Relaxed structures from a DFT study of Sr on In's site in InAs (F-43m)

They can include metastable forms and reference structures, such as a clean host or a free molecule. Learned potentials proposed many of the starting structures, and made any amorphous part.

A periodic cell (As27In26Sr, charge -1), relaxed in r2SCAN+rVV10:
54
Lattice="9.1235 0 -9.1235 0 9.1235 -9.1235 9.1235 9.1235 0" pbc="T T T"
As 10.534 10.523 -16.91
As 13.623 13.692 -16.699
As 16.69 16.756 -16.671
In 12.099 9.242 -15.246
In 15.18 12.208 -15.182
In 12.15 15.24 -15.152
In 9.025 6.145 -15.126
As 10.601 13.572 -13.803
As 10.632 7.665 -13.682
As 7.594 10.701 -13.687
As 13.66 10.664 -13.684
As 13.705 16.828 -13.719
As 16.673 13.717 -13.63
In 9.102 9.177 -12.157
In 12.166 12.219 -12.158
In 9.054 3.099 -12.104
In 12.152 6.176 -12.131
In 15.223 9.267 -12.106
In 15.126 15.251 -12.138
As 11.355 16.032 -11.346
As 10.642 4.615 -10.631
As 7.58 7.637 -10.64
As 13.698 7.673 -10.616
As 16.848 10.612 -10.56
As 4.561 10.726 -10.618
As 10.632 10.692 -10.628
As 13.76 13.608 -10.578
As 7.575 13.772 -10.59
Sr 9.444 17.532 -9.612
In 6.177 2.989 -9.124
In 12.094 3.049 -9.063
In 3.139 6.019 -9.054
In 9.113 6.126 -9.107
In 6.071 9.167 -9.118
In 12.165 9.185 -9.092
In 9.12 12.222 -9.107
In 15.143 6.142 -9.011
As 7.605 4.587 -7.585
As 10.641 7.644 -7.579
As 4.558 7.655 -7.569
As 7.59 10.692 -7.586
As 13.687 10.71 -7.577
As 10.59 13.765 -7.548
In 9.144 2.934 -6.217
In 6.097 0.043 -6.093
In 3.033 3.117 -6.062
In 6.093 6.131 -6.061
In 9.127 9.174 -6.061
As 4.55 4.636 -4.532
As 7.591 7.668 -4.525
As 10.607 10.74 -4.541
In 9.092 5.977 -3.177
In 3.07 0.115 -3.072
In 6.089 3.115 -3.025

A periodic cell (As27In26Sr, charge +1), relaxed in r2SCAN+rVV10:
54
Lattice="9.1235 0 -9.1235 0 9.1235 -9.1235 9.1235 9.1235 0" pbc="T T T"
As 10.352 10.375 -16.961
As 13.519 13.398 -16.772
As 15.896 16.469 -15.917
In 12.075 9.222 -15.318
In 8.978 6.036 -14.877
As 14.018 16.492 -14.045
As 10.62 7.676 -13.672
As 13.661 10.561 -13.689
As 10.651 13.604 -13.749
As 7.688 10.871 -13.528
As 16.751 13.398 -13.538
In 12.131 6.134 -12.154
In 12.182 12.137 -12.202
In 9.108 9.143 -12.115
In 15.286 9.222 -12.097
In 15.291 15.082 -12.142
As 11.028 16.793 -11.037
As 10.645 4.521 -10.669
As 7.612 7.566 -10.656
As 4.685 10.704 -10.724
As 13.727 13.603 -10.671
As 13.649 7.67 -10.64
As 10.605 10.731 -10.626
As 7.672 14.021 -10.511
As 16.923 10.378 -10.376
In 3.186 6.179 -9.272
In 6.126 9.139 -9.159
In 15.327 12.115 -9.207
In 9.119 6.023 -9.135
In 12.104 9.148 -9.127
In 9.103 12.276 -9.11
In 14.865 6.031 -9.002
Sr 8.933 16.963 -8.958
As 13.508 10.88 -7.707
As 10.493 14.031 -7.686
As 7.587 4.555 -7.6
As 10.639 7.57 -7.636
As 4.58 7.671 -7.628
As 7.633 10.674 -7.639
In 9.193 2.982 -6.22
In 2.925 3.348 -6.156
In 12.121 5.957 -6.193
In 6.104 6.162 -6.11
In 9.154 9.136 -6.13
In 6.057 12.09 -6.075
In 6.009 0.652 -6.029
As 10.718 10.701 -4.694
As 4.559 4.683 -4.574
As 7.619 7.67 -4.585
In 3.359 0.153 -3.363
In 9.264 6.175 -3.193
In 6.143 3.342 -2.942
In 9.189 11.91 -2.881
In 2.863 2.791 -0.088

A periodic cell (As27In26Sr, atomic moments summing to 0.6 μB), relaxed in r2SCAN+rVV10:
54
Lattice="9.1235 0 -9.1235 0 9.1235 -9.1235 9.1235 9.1235 0" pbc="T T T"
As 10.419 10.442 -16.903
As 13.519 13.505 -16.746
As 16.079 16.254 -16.098
In 12.104 9.227 -15.287
In 15.186 12.165 -15.204
In 9.09 5.988 -14.983
As 10.659 13.629 -13.776
As 13.754 16.723 -13.779
As 10.641 7.652 -13.688
As 13.675 10.617 -13.696
As 7.643 10.763 -13.642
As 16.729 13.514 -13.55
In 6.108 6.081 -12.185
In 12.157 6.121 -12.166
In 9.114 9.153 -12.16
In 12.179 12.178 -12.199
In 15.267 9.232 -12.119
As 10.94 16.686 -10.947
As 10.645 4.561 -10.662
As 7.607 7.614 -10.66
As 13.677 7.651 -10.651
As 4.617 10.718 -10.677
As 10.633 10.7 -10.654
As 13.751 13.638 -10.686
As 7.656 13.861 -10.611
As 16.872 10.471 -10.446
In 6.183 3.026 -9.19
In 3.17 6.123 -9.227
In 6.102 9.163 -9.153
In 14.962 5.972 -9.102
In 9.126 6.083 -9.141
In 12.146 9.158 -9.132
In 9.121 12.229 -9.129
Sr 8.903 17.198 -8.973
As 13.625 10.773 -7.668
As 10.598 13.867 -7.672
As 7.598 4.592 -7.61
As 10.641 7.619 -7.628
As 4.572 7.664 -7.625
As 7.615 10.688 -7.626
In 9.17 3.003 -6.205
In 6.039 0.282 -6.064
In 3.005 3.202 -6.136
In 12.16 6.078 -6.126
In 6.1 6.161 -6.102
In 9.143 9.162 -6.107
As 4.569 4.643 -4.584
As 7.62 7.664 -4.572
As 10.668 10.718 -4.628
In 3.191 0.137 -3.199
In 9.224 6.116 -3.176
In 6.121 3.199 -3.019
In 9.133 12.02 -2.911
In 2.883 2.885 -0.026

A periodic cell (As27In26Sr, charge -1), relaxed in r2SCAN+rVV10:
54
Lattice="9.1235 0 -9.1235 0 9.1235 -9.1235 9.1235 9.1235 0" pbc="T T T"
In 12.141 12.111 -18.186
In 15.247 15.181 -18.118
As 10.436 10.564 -16.951
As 13.678 13.636 -16.7
As 16.738 16.738 -16.648
In 12.004 9.178 -15.369
In 9.18 12.106 -15.253
In 9.14 6.113 -15.2
In 15.236 12.169 -15.159
In 12.196 15.191 -15.174
In 6.123 9.053 -15.103
As 13.543 10.639 -13.83
As 10.677 7.624 -13.683
As 7.636 10.656 -13.651
As 10.662 13.631 -13.707
As 16.81 13.699 -13.706
As 13.743 16.644 -13.623
In 6.139 5.987 -12.107
In 12.207 6.121 -12.144
In 3.145 9.056 -12.116
In 9.155 9.123 -12.143
In 6.144 12.192 -12.112
In 12.206 12.17 -12.144
In 9.249 15.178 -12.137
As 16.026 11.349 -11.35
As 10.702 4.588 -10.614
As 7.627 7.593 -10.625
As 13.749 7.597 -10.591
As 10.68 10.64 -10.613
As 4.608 10.658 -10.613
As 7.658 13.713 -10.592
As 13.647 13.708 -10.567
As 10.704 16.743 -10.639
Sr 17.575 9.262 -9.775
In 3.031 6.123 -9.109
In 9.153 6.091 -9.097
In 6.113 9.123 -9.093
In 12.21 9.139 -9.088
In 9.173 12.174 -9.077
In 6.051 3.081 -9.028
As 7.625 4.585 -7.56
As 4.564 7.625 -7.579
As 10.681 7.605 -7.567
As 7.64 10.641 -7.567
As 10.687 13.7 -7.559
As 13.733 10.604 -7.508
In 6.099 6.117 -6.051
In 3.084 3.054 -6.037
In 9.162 9.138 -6.036
As 4.607 4.575 -4.519
As 7.651 7.596 -4.507
As 10.74 10.601 -4.51
In 5.922 9.109 -3.204
In 0.111 3.077 -3.054

A periodic cell (As64In63Sr, charge +1), relaxed in r2SCAN+rVV10:
128
Lattice="-12.1647 0 12.1647 0 12.1647 12.1647 -12.1647 12.1647 0" pbc="T T T"
In -6.141 3.198 3.014
In -9.184 6.237 3.012
In -3.053 0.586 3.052
In -12.261 9.035 3.326
As -4.55 4.621 4.551
As -7.596 7.658 4.553
As -10.635 10.681 4.562
As -13.57 13.878 4.672
In -5.948 0.069 5.952
In -9.074 3.049 6.043
In -3.013 3.199 6.143
In -6.073 6.132 6.074
In -15.146 9.026 6.118
In -9.13 9.135 6.094
In -6.076 12.133 6.08
In -12.156 12.161 6.107
In -12.09 5.907 6.191
As -7.568 4.568 7.572
As -10.626 7.572 7.601
As -4.552 7.657 7.597
As -13.666 10.616 7.597
As -7.618 10.658 7.619
As -16.642 13.691 7.555
As -10.654 13.721 7.611
As -13.655 16.856 7.676
In -8.919 0.051 8.923
In -6.038 3.052 9.078
In -9.115 6.045 9.119
In -18.2 9.119 9.112
In -12.138 9.098 9.123
In -6.092 9.136 9.131
In -15.167 12.155 9.115
In -9.129 12.201 9.128
In -12.161 15.253 9.136
In -3.01 6.239 9.187
As -10.628 4.508 10.632
As -13.659 7.58 10.632
As -7.596 7.572 10.629
As -16.693 10.643 10.629
As -10.626 10.639 10.629
As -4.56 10.682 10.636
As -19.71 13.695 10.602
As -13.661 13.69 10.631
As -16.667 16.731 10.592
As -7.611 13.723 10.654
As -10.656 16.796 10.656
As -13.654 19.978 10.743
In -6.188 5.907 12.095
In -12.142 6.044 12.146
In -18.201 6.094 12.144
In -15.173 9.114 12.144
In -9.119 9.097 12.141
In -21.229 9.199 12.058
In -18.222 12.162 12.142
In -12.145 12.159 12.149
In -15.191 15.202 12.148
In -6.108 12.161 12.153
In -21.383 15.052 12.159
In -9.136 15.254 12.161
In -12.181 18.319 12.181
In -3.325 9.038 12.265
Sr -12.449 23.345 12.456
As -22.977 13.511 13.56
As -4.673 13.878 13.569
As -13.669 4.544 13.673
As -16.707 7.62 13.673
As -10.629 7.58 13.663
As -13.664 10.642 13.667
As -7.593 10.617 13.668
As -19.763 10.675 13.673
As -16.708 13.684 13.667
As -10.627 13.69 13.664
As -19.839 16.591 13.656
As -13.658 16.723 13.662
As -7.673 16.855 13.656
As -16.866 19.532 13.685
As -10.74 19.975 13.655
As -14.521 22.474 14.527
In -21.32 12.247 15.137
In -24.199 15.217 15.119
In -18.278 21.192 15.146
In -15.17 6.101 15.173
In -12.141 9.114 15.176
In -18.233 9.156 15.179
In -15.181 12.17 15.184
In -9.111 12.154 15.169
In -18.258 15.161 15.201
In -12.144 15.202 15.194
In -21.258 18.221 15.161
In -15.211 18.159 15.216
As -16.407 22.626 16.41
As -7.551 13.69 16.645
As -13.669 7.62 16.711
As -10.625 10.644 16.695
As -16.704 10.655 16.706
As -19.77 13.649 16.733
As -13.664 13.685 16.711
As -22.771 16.736 16.711
As -16.733 16.66 16.737
As -10.587 16.73 16.672
As -19.76 19.727 16.723
As -13.681 19.533 16.871
In -12.14 6.095 18.205
In -9.109 9.12 18.202
In -15.177 9.156 18.235
In -12.14 12.161 18.224
In -21.275 15.198 18.232
In -18.237 18.204 18.239
In -15.198 15.16 18.262
As -19.581 22.774 19.584
As -10.599 13.693 19.713
As -22.781 19.76 19.731
As -13.672 10.676 19.765
As -16.73 13.648 19.775
As -13.652 16.592 19.841
As -19.765 16.711 19.768
As -16.72 19.725 19.765
In -12.056 9.199 21.229
In -15.133 12.248 21.325
In -18.229 15.199 21.278
In -15.157 18.22 21.262
In -21.27 18.258 21.273
In -12.155 15.053 21.385
As -22.588 22.89 22.588
As -16.706 16.734 22.775
As -19.728 19.759 22.786
As -13.552 13.51 22.981
In -15.114 15.214 24.202

A periodic cell (As64In63Sr, atomic moments summing to 0.6 μB), relaxed in r2SCAN+rVV10:
128
Lattice="-12.1647 0 12.1647 0 12.1647 12.1647 -12.1647 12.1647 0" pbc="T T T"
In -6.032 6.038 0.006
In -6.1 3.078 3.037
In -9.131 6.15 3.027
In -3.142 0.149 3.138
In -12.168 9.018 3.199
As -4.559 4.579 4.558
As -7.595 7.63 4.564
As -10.636 10.658 4.564
As -13.658 13.734 4.588
In -0.008 6.035 6.029
In -6.08 0.013 6.078
In -9.118 3.063 6.057
In -3.04 3.077 6.099
In -6.08 6.096 6.08
In -9.141 9.116 6.094
In -12.181 12.15 6.089
In -6.089 12.116 6.086
In -9.12 15.182 6.071
As -7.595 4.568 7.596
As -10.65 7.575 7.609
As -4.563 7.63 7.596
As -13.687 10.628 7.609
As -7.625 10.63 7.623
As -16.72 13.692 7.594
As -10.658 13.688 7.602
As -13.689 16.757 7.624
In -9.002 0.069 9
In -6.057 3.064 9.117
In -9.134 6.057 9.134
In -3.026 6.151 9.133
In -12.162 9.103 9.127
In -6.095 9.118 9.138
In -15.203 12.168 9.114
In -9.134 12.18 9.131
In -12.166 15.219 9.124
In -6.073 15.182 9.118
As -10.643 4.519 10.643
As -13.675 7.579 10.644
As -7.608 7.576 10.649
As -16.712 10.634 10.633
As -10.641 10.635 10.64
As -4.565 10.661 10.633
As -19.736 13.706 10.635
As -13.679 13.684 10.639
As -16.698 16.747 10.63
As -10.65 16.745 10.648
As -7.606 13.689 10.656
As -13.649 19.85 10.654
In -21.188 9.104 12.087
In -18.239 12.153 12.145
In -12.162 6.04 12.161
In -3.203 9.02 12.169
In -15.192 9.11 12.153
In -9.129 9.103 12.16
In -12.159 12.158 12.159
In -6.093 12.15 12.177
In -21.354 15.114 12.188
In -15.201 15.207 12.155
In -9.127 15.22 12.165
In -18.322 18.141 12.154
In -12.17 18.274 12.167
Sr -12.318 23.549 12.31
As -22.91 13.571 13.599
As -10.653 19.846 13.649
As -13.684 4.53 13.683
As -16.716 7.6 13.681
As -10.644 7.579 13.675
As -13.678 10.637 13.678
As -7.61 10.627 13.686
As -19.769 10.655 13.679
As -16.72 13.681 13.67
As -10.639 13.685 13.679
As -4.591 13.734 13.655
As -19.814 16.637 13.685
As -13.676 16.73 13.676
As -7.624 16.758 13.687
As -16.828 19.645 13.7
As -14.204 22.385 14.204
In -24.268 15.164 15.148
In -15.188 6.076 15.188
In -18.241 9.137 15.187
In -12.154 9.11 15.191
In -21.317 12.225 15.164
In -15.193 12.172 15.193
In -9.114 12.169 15.201
In -18.256 15.165 15.213
In -12.155 15.209 15.201
In -21.284 18.22 15.188
In -15.215 18.211 15.214
In -18.257 21.271 15.206
As -13.681 7.601 16.717
As -16.711 10.642 16.711
As -10.633 10.634 16.711
As -19.764 13.643 16.74
As -13.67 13.682 16.719
As -7.594 13.693 16.719
As -22.8 16.691 16.702
As -16.731 16.682 16.73
As -10.629 16.747 16.699
As -19.763 19.732 16.716
As -13.702 19.648 16.825
As -16.753 22.796 16.752
In -15.188 9.138 18.242
In -9.118 9.1 18.218
In -12.146 12.154 18.237
In -18.244 18.214 18.243
In -15.215 15.164 18.255
In -12.156 18.145 18.318
In -15.209 21.272 18.255
As -10.637 13.706 19.736
As -22.788 19.69 19.697
As -19.717 22.768 19.715
As -13.679 10.657 19.769
As -16.742 13.643 19.762
As -13.685 16.64 19.811
As -19.763 16.693 19.762
As -16.718 19.733 19.762
In -12.086 9.104 21.184
In -15.164 12.228 21.316
In -21.274 18.226 21.274
In -15.19 18.22 21.282
In -18.221 21.266 21.282
In -12.19 15.119 21.351
As -22.533 22.688 22.532
As -16.704 16.692 22.799
As -19.699 19.693 22.788
As -13.601 13.577 22.907
In -15.152 15.165 24.266

A periodic cell (As64In63Sr, charge -1), relaxed in r2SCAN+rVV10:
128
Lattice="-12.1647 0 12.1647 0 12.1647 12.1647 -12.1647 12.1647 0" pbc="T T T"
In -9.031 9.023 0.042
In -9.129 6.093 3.035
As -10.655 10.641 4.541
As -13.693 13.68 4.549
As -4.561 4.562 4.558
As -7.605 7.606 4.561
In -12.162 18.153 5.995
In -9.123 3.039 6.083
In -3.037 3.039 6.077
In -12.154 6.066 6.089
In -6.08 6.084 6.079
In -9.137 9.134 6.071
In -6.084 12.134 6.069
In -12.173 12.157 6.066
In -9.122 15.193 6.08
As -7.603 4.566 7.601
As -10.644 7.605 7.601
As -4.563 7.608 7.603
As -13.694 10.641 7.599
As -7.609 10.636 7.605
As -16.727 13.685 7.587
As -10.656 13.679 7.6
As -13.691 16.726 7.597
In -9.052 0.052 9.044
In -0.042 9.013 9.016
In -6.083 3.037 9.114
In -9.133 6.079 9.129
In -3.037 6.093 9.126
In -12.175 9.12 9.121
In -6.074 9.136 9.134
In -15.218 12.165 9.118
In -9.128 12.168 9.122
In -12.171 15.209 9.12
In -6.093 15.195 9.111
As -10.644 4.545 10.637
As -13.69 7.595 10.644
As -7.605 7.605 10.638
As -16.735 10.634 10.635
As -10.647 10.64 10.642
As -13.691 13.683 10.642
As -7.607 13.682 10.649
As -16.72 16.719 10.631
As -10.649 16.728 10.644
As -4.547 10.645 10.65
As -19.774 13.71 10.658
As -13.716 19.789 10.674
In -6.097 6.059 12.146
In -12.165 6.062 12.157
In -15.214 9.117 12.163
In -9.126 9.12 12.169
In -18.259 12.152 12.15
In -12.167 12.163 12.164
In -6.074 12.16 12.167
In -21.315 15.2 12.221
In -15.209 15.204 12.168
In -9.125 15.21 12.168
In -6.011 18.162 12.158
In -12.163 18.259 12.158
In -15.248 21.289 12.252
As -22.835 13.634 13.631
As -13.685 4.541 13.679
As -16.724 7.584 13.681
As -10.651 7.596 13.682
As -13.688 10.64 13.683
As -7.606 10.643 13.688
As -19.777 10.657 13.704
As -16.736 13.677 13.678
As -10.647 13.684 13.687
As -4.559 13.684 13.689
As -19.765 16.729 13.685
As -13.687 16.732 13.682
As -7.602 16.726 13.689
As -16.773 19.722 13.695
As -10.679 19.786 13.714
As -13.729 22.79 13.726
In -24.311 15.138 15.144
In -15.197 6.072 15.196
In -9.129 6.074 15.205
In -18.246 9.115 15.194
In -12.167 9.117 15.208
In -21.317 12.222 15.198
In -15.207 12.168 15.202
In -9.124 12.165 15.213
In -18.259 15.195 15.204
In -12.173 15.207 15.206
In -6.085 15.205 15.202
In -15.22 18.235 15.212
In -18.271 21.266 15.214
In -12.256 21.287 15.242
In -15.213 24.305 15.205
As -13.684 7.587 16.722
As -16.717 10.627 16.714
As -10.642 10.636 16.73
As -19.758 13.67 16.737
As -13.684 13.679 16.731
As -7.597 13.687 16.725
As -22.801 16.655 16.667
As -16.738 16.71 16.726
As -10.637 16.722 16.719
As -19.791 19.759 16.743
As -16.715 22.775 16.705
As -13.705 19.725 16.765
In -15.195 9.12 18.247
In -6.031 12.156 18.188
In -15.215 15.198 18.248
In -18.257 18.232 18.247
In -12.156 12.155 18.255
In -21.298 21.286 18.283
In -15.224 21.269 18.263
As -16.754 13.674 19.742
As -22.841 19.661 19.673
As -19.704 22.839 19.695
As -13.708 10.663 19.779
As -10.67 13.715 19.774
As -19.785 16.722 19.772
As -13.7 16.738 19.751
As -16.757 19.763 19.78
In -15.216 12.234 21.307
In -12.237 15.214 21.304
In -15.219 18.246 21.283
In -21.296 18.266 21.291
In -18.294 21.288 21.293
As -22.181 22.173 22.175
As -13.662 13.663 22.821
As -16.689 16.668 22.789
As -19.688 19.669 22.839
Sr -23.982 23.817 23.926
In -15.172 15.159 24.305

A periodic cell (As64In63Sr, charge +1), relaxed in r2SCAN+rVV10:
128
Lattice="-12.1647 0 12.1647 0 12.1647 12.1647 -12.1647 12.1647 0" pbc="T T T"
In -6.139 3.211 3.015
In -9.186 6.237 3.015
In -3.057 0.589 3.061
In -12.257 9.026 3.321
As -4.552 4.633 4.554
As -7.598 7.66 4.553
As -10.642 10.682 4.561
As -13.576 13.886 4.67
In -5.948 0.101 5.951
In -9.073 3.043 6.046
In -3.014 3.21 6.142
In -6.078 6.139 6.08
In -15.119 9.001 6.123
In -9.132 9.139 6.094
In -6.076 12.131 6.079
In -12.156 12.168 6.108
In -12.084 5.902 6.191
As -7.568 4.567 7.571
As -10.624 7.571 7.599
As -4.551 7.66 7.601
As -13.666 10.617 7.593
As -7.619 10.658 7.621
As -16.628 13.697 7.557
As -10.653 13.72 7.613
As -13.655 16.857 7.675
In -8.931 0.018 8.934
In -6.043 3.043 9.077
In -9.117 6.041 9.12
In -18.199 9.119 9.106
In -12.136 9.097 9.12
In -6.092 9.139 9.135
In -15.166 12.148 9.12
In -9.127 12.201 9.13
In -12.159 15.254 9.139
In -3.013 6.237 9.188
As -10.631 4.51 10.634
As -13.66 7.583 10.629
As -7.597 7.57 10.627
As -16.699 10.643 10.63
As -10.624 10.638 10.627
As -4.558 10.681 10.645
As -19.715 13.688 10.595
As -13.659 13.685 10.628
As -16.667 16.724 10.585
As -7.611 13.72 10.655
As -10.657 16.795 10.659
As -13.654 19.969 10.734
In -21.239 9.198 12.044
In -6.188 5.902 12.087
In -12.14 6.05 12.143
In -18.204 6.098 12.143
In -15.175 9.115 12.143
In -9.117 9.097 12.138
In -18.23 12.163 12.143
In -12.145 12.154 12.149
In -15.19 15.198 12.145
In -6.106 12.169 12.159
In -21.371 15.061 12.154
In -9.136 15.254 12.162
In -12.182 18.324 12.184
In -3.318 9.025 12.26
Sr -12.493 23.5 12.497
As -22.933 13.539 13.599
As -4.667 13.886 13.579
As -13.666 4.549 13.668
As -16.707 7.62 13.671
As -10.626 7.583 13.663
As -13.664 10.639 13.667
As -7.591 10.617 13.668
As -19.765 10.665 13.669
As -16.706 13.681 13.664
As -10.625 13.685 13.662
As -19.832 16.595 13.66
As -13.655 16.716 13.658
As -7.673 16.858 13.657
As -16.854 19.52 13.676
As -10.732 19.969 13.656
As -14.558 22.462 14.56
In -6.12 9 15.122
In -21.306 12.23 15.149
In -24.203 15.226 15.122
In -15.169 6.104 15.171
In -12.139 9.115 15.178
In -18.233 9.156 15.178
In -9.116 12.147 15.17
In -15.181 12.168 15.185
In -18.257 15.155 15.198
In -12.141 15.198 15.192
In -15.212 18.139 15.215
In -21.263 18.217 15.161
As -16.376 22.569 16.379
As -7.554 13.698 16.63
As -13.668 7.619 16.709
As -10.627 10.643 16.702
As -16.703 10.652 16.706
As -19.767 13.649 16.736
As -13.661 13.681 16.709
As -22.774 16.737 16.716
As -16.736 16.653 16.739
As -10.583 16.724 16.67
As -19.759 19.721 16.719
As -13.673 19.52 16.857
In -12.14 6.098 18.207
In -9.102 9.119 18.202
In -15.174 9.155 18.236
In -12.14 12.163 18.233
In -21.276 15.197 18.233
In -18.236 18.201 18.239
In -15.194 15.154 18.261
As -19.566 22.78 19.57
As -10.591 13.688 19.718
As -22.777 19.761 19.731
As -13.665 10.665 19.767
As -16.734 13.649 19.77
As -13.656 16.595 19.836
As -19.765 16.707 19.768
As -16.717 19.722 19.761
In -24.206 21.362 21.243
In -15.146 12.23 21.309
In -18.23 15.197 21.279
In -15.158 18.217 21.265
In -21.27 18.256 21.273
In -12.151 15.059 21.374
As -22.624 22.905 22.628
As -16.713 16.738 22.776
As -19.728 19.762 22.78
As -13.597 13.539 22.936
In -15.12 15.226 24.205

A periodic cell (As64In63Sr, atomic moments summing to 0.6 μB), relaxed in r2SCAN+rVV10:
128
Lattice="-12.1647 0 12.1647 0 12.1647 12.1647 -12.1647 12.1647 0" pbc="T T T"
In -6.043 6.042 -0.001
In -6.097 3.063 3.043
In -3.149 0.095 3.15
In -12.144 9.019 3.177
As -4.563 4.571 4.561
As -7.604 7.608 4.552
As -10.629 10.656 4.563
As -13.674 13.715 4.579
In 0 6.043 6.042
In -6.086 0.022 6.085
In -9.12 3.06 6.066
In -3.043 3.063 6.095
In -12.15 6.015 6.138
In -6.082 6.095 6.08
In -9.127 9.116 6.086
In -6.079 12.128 6.079
In -12.175 12.155 6.086
In -9.124 15.182 6.073
As -7.596 4.565 7.594
As -10.639 7.586 7.608
As -4.555 7.609 7.601
As -13.688 10.629 7.606
As -7.608 10.632 7.608
As -16.719 13.692 7.604
As -10.648 13.674 7.604
As -13.68 16.737 7.613
In -9.037 0.05 9.036
In -6.067 3.059 9.12
In -9.13 6.056 9.129
In -3.021 6.111 9.132
In -12.166 9.104 9.125
In -6.086 9.115 9.128
In -15.208 12.16 9.123
In -9.128 12.155 9.128
In -12.165 15.204 9.126
In -6.073 15.183 9.123
In -9.112 18.22 9.11
As -10.646 4.528 10.644
As -13.683 7.579 10.641
As -7.61 7.585 10.638
As -16.722 10.63 10.637
As -10.646 10.628 10.645
As -4.563 10.654 10.63
As -19.748 13.702 10.638
As -13.683 13.676 10.642
As -7.604 13.674 10.646
As -16.705 16.737 10.636
As -10.648 16.73 10.645
As -13.654 19.814 10.633
In -3.177 9.015 12.143
In -21.189 9.091 12.095
In -6.138 6.018 12.151
In -12.162 6.052 12.161
In -15.201 9.106 12.156
In -9.126 9.105 12.166
In -18.247 12.153 12.153
In -12.165 12.154 12.164
In -6.085 12.155 12.176
In -21.331 15.147 12.186
In -15.202 15.202 12.16
In -9.126 15.205 12.163
In -12.164 18.265 12.164
Sr -12.306 23.778 12.299
As -13.682 4.536 13.681
As -16.72 7.59 13.682
As -10.643 7.578 13.681
As -19.768 10.642 13.682
As -13.681 10.624 13.679
As -7.608 10.63 13.686
As -22.83 13.634 13.672
As -16.718 13.67 13.673
As -10.644 13.676 13.681
As -4.578 13.716 13.673
As -19.79 16.674 13.684
As -13.677 16.724 13.674
As -7.616 16.737 13.678
As -16.803 19.67 13.706
As -10.636 19.818 13.651
As -14.159 22.399 14.156
In -15.196 6.068 15.194
In -18.242 9.12 15.193
In -12.156 9.106 15.201
In -21.284 12.208 15.187
In -15.197 12.152 15.196
In -9.124 12.16 15.207
In -24.287 15.178 15.166
In -18.251 15.176 15.197
In -12.161 15.202 15.201
In -21.288 18.216 15.197
In -15.214 18.202 15.214
In -9.135 18.276 15.183
In -18.26 21.274 15.21
As -13.684 7.59 16.717
As -16.716 10.629 16.715
As -10.64 10.631 16.721
As -19.751 13.66 16.739
As -13.675 13.669 16.717
As -7.606 13.691 16.717
As -22.804 16.694 16.714
As -16.731 16.687 16.729
As -10.639 16.736 16.702
As -19.767 19.737 16.719
As -13.707 19.67 16.802
As -16.772 22.781 16.77
In -15.192 9.12 18.241
In -12.153 12.154 18.247
In -15.197 15.176 18.25
In -18.244 18.222 18.243
In -21.272 21.279 18.234
In -15.21 21.273 18.259
As -16.74 13.661 19.749
As -10.638 13.702 19.746
As -22.782 19.696 19.7
As -19.723 22.79 19.722
As -13.682 10.642 19.767
As -19.762 16.694 19.759
As -13.687 16.675 19.79
As -16.721 19.736 19.764
In -12.096 9.092 21.19
In -15.189 12.207 21.282
In -12.186 15.147 21.327
In -15.198 18.218 21.288
In -18.233 21.278 21.271
As -22.568 22.666 22.569
As -13.675 13.637 22.826
As -16.716 16.695 22.802
As -19.701 19.695 22.779
In -15.166 15.181 24.286

A periodic cell (As27In26Sr, charge -1), relaxed in r2SCAN+rVV10:
54
Lattice="9.1235 0 -9.1235 0 9.1235 -9.1235 9.1235 9.1235 0" pbc="T T T"
In 11.947 11.947 -18.221
In 15.092 15.095 -17.947
As 10.231 10.279 -17.119
As 13.505 13.49 -16.712
As 16.665 16.646 -16.491
In 11.932 9.174 -15.417
In 9.124 11.955 -15.411
In 15.188 12.152 -15.183
In 12.154 15.175 -15.198
In 9.134 6.062 -15.087
In 6.087 9.128 -15.1
As 13.516 10.625 -13.829
As 10.63 13.501 -13.848
As 16.715 13.647 -13.652
As 13.679 16.695 -13.681
As 10.688 7.621 -13.639
As 7.62 10.687 -13.625
In 9.391 15.107 -12.266
In 3.139 9.135 -12.16
In 15.133 9.44 -12.207
In 12.157 12.159 -12.166
In 9.16 3.122 -12.121
In 6.088 6.076 -12.141
In 12.271 6.189 -12.073
In 9.143 9.136 -12.137
In 6.164 12.27 -12.074
As 10.857 16.671 -10.693
As 10.709 4.623 -10.605
As 7.608 7.609 -10.624
As 4.607 10.693 -10.616
As 10.665 10.652 -10.592
As 16.739 10.835 -10.602
As 13.682 13.661 -10.642
As 13.837 7.676 -10.537
As 7.678 13.822 -10.548
In 6.093 3.137 -9.078
In 3.123 6.076 -9.097
In 9.142 6.105 -9.09
In 6.092 9.139 -9.094
In 12.232 9.171 -9.053
In 9.165 12.21 -9.065
As 10.664 7.636 -7.566
As 7.633 10.652 -7.567
As 7.616 4.628 -7.527
As 4.583 7.631 -7.547
As 13.745 10.694 -7.527
As 10.686 13.732 -7.541
In 3.093 3.098 -6.018
In 6.146 6.195 -5.968
In 9.17 9.169 -6.003
As 4.618 4.629 -4.492
As 10.7 10.692 -4.493
As 7.676 7.687 -4.395
Sr 8.146 8.091 -0.951
